Relaxed structures: CoSi2

In CoSi2, every Co atom was replaced by Ni or Ru. Each began in the structure of CoSi2, and the atoms and the lattice relaxed within its symmetry.

RuSi2 (Fm-3m), held on the lattice of CoSi2, relaxed in PBE (VASP):
{"group": "Fm-3m", "cell": {"a": 5.358}, "sites": [["Ru", "4a", 0, 0, 0], ["Si", "8c", 0.25, 0.25, 0.25]]}
